Triclinic K2Sb2STe3 from first principles

This crystal was modelled from K2Sb2SSe3 (P1) by replacing Se by Te.

VASP relaxed the cell in HSE06, with PBE PAW potentials (S, K_sv, Sb_GW, Te_GW), a 450 eV cutoff, Gaussian smearing of 0.02 eV, 25% exact exchange screened at 0.2 1/Å, and energies, forces and stresses corrected to twice the k-points along each axis by r2SCAN's change. A copy was also relaxed with r2SCAN (VASP) and the machine-learned potential PET-OMat-S.

Computing times, on virtual CPUs of a shared Intel Xeon server
Method | k-points | One run
HSE06 (VASP) | 3×3×2 | 5.5 min on 6 CPUs
r2SCAN (VASP) | 5×5×4 | 2.8 min on 4 CPUs
mBEEF (VASP) | 5×5×4 | 7 min on 2 CPUs
revM06 (VASP) | 3×3×2 | 29 min on 12 CPUs
PET-OMat-S | n/a | under 1 s on 1 CPU
One run is the wall time to compute the 8-atom cell from scratch, at fixed geometry with those k-points, plus any analysis of its bands, orbitals and charges, which differs between methods. Semilocal runs correct the energies, forces and stresses of HSE06 (VASP) and revM06 (VASP) for a coarse k-mesh, and a single run's time leaves them out.

Spin-orbit coupling is left out of the properties listed below, though the crystal holds Sb and Te. The formation energy's elemental references include the S8 molecule. The HSE06 k-mesh is coarse, which can put its gap about 0.05 eV off.

Triclinic, P1 (No. 1), with a = 6.672 Å, b = 7.055 Å, c = 7.599 Å, α = 111.9°, β = 105.6°, γ = 95.9°
S (0.778, 0.633, 0.484)
K (0.961, 0.978, 0.941), (0.294, 0.708, 0.501)
Te (0.361, 0.253, 0.590), (0.509, 0.074, 0.062), (0.975, 0.499, 0.986)
Sb (0.575, 0.455, 0.030), (0.750, 0.306, 0.513)

Method | Band gap (eV) | Formation energy (eV/atom) | Volume per atom (Å³) | Bulk modulus (GPa)
HSE06 | 1.65 | −0.616 | 38.93 | n/a
r2SCAN | 1.23 | −0.662 | 38.28 | n/a
PET-OMat-S | n/a | −0.571 | 39.69 | 11

revM06 typically makes a semiconductor's gap 1.3 eV too wide. The hybrid revM06 in the program VASP disagrees on the band gap, giving 3.03 eV. PBEsol in the program VASP disagrees on the band gap, giving 0.80 eV.

At 0 K, PET-OMat-S finds no imaginary vibration in a supercell of 64 atoms.